Relaxed structures: In2GaAs3

Biaxial strain was applied to In2GaAs3 in the (001) plane. Positive strain is tensile. The atoms and the rest of the lattice relaxed, so that the only stress is the imposed one.

In2GaAs3 (I-4m2), -1.2% biaxial strain in the (001) plane, relaxed in PBEsol (VASP):
{"group": "I-4m2", "cell": {"a": 4.153, "c": 18.105}, "sites": [["As", "2c", 0, 0.5, 0.25], ["As", "4f", 0, 0.5, 0.575], ["Ga", "2a", 0, 0, 0], ["In", "4e", 0, 0, 0.3372]]}

In2GaAs3 (I-4m2), +1.2% biaxial strain in the (001) plane, relaxed in PBEsol (VASP):
{"group": "I-4m2", "cell": {"a": 4.254, "c": 17.652}, "sites": [["As", "2c", 0, 0.5, 0.25], ["As", "4f", 0, 0.5, 0.575], ["Ga", "2a", 0, 0, 0], ["In", "4e", 0, 0, 0.3372]]}

In2GaAs3 (I-4m2), +2.4% biaxial strain in the (001) plane, relaxed in PBEsol (VASP):
{"group": "I-4m2", "cell": {"a": 4.305, "c": 17.413}, "sites": [["As", "2c", 0, 0.5, 0.25], ["As", "4f", 0, 0.5, 0.575], ["Ga", "2a", 0, 0, 0], ["In", "4e", 0, 0, 0.3372]]}

In2GaAs3 (I-4m2), +2.4% biaxial strain in the (001) plane, other dimensions held, relaxed in PBEsol (VASP):
{"group": "I-4m2", "cell": {"a": 4.305, "c": 17.884}, "sites": [["As", "2c", 0, 0.5, 0.25], ["As", "4f", 0, 0.5, 0.5752], ["Ga", "2a", 0, 0, 0], ["In", "4e", 0, 0, 0.3371]]}
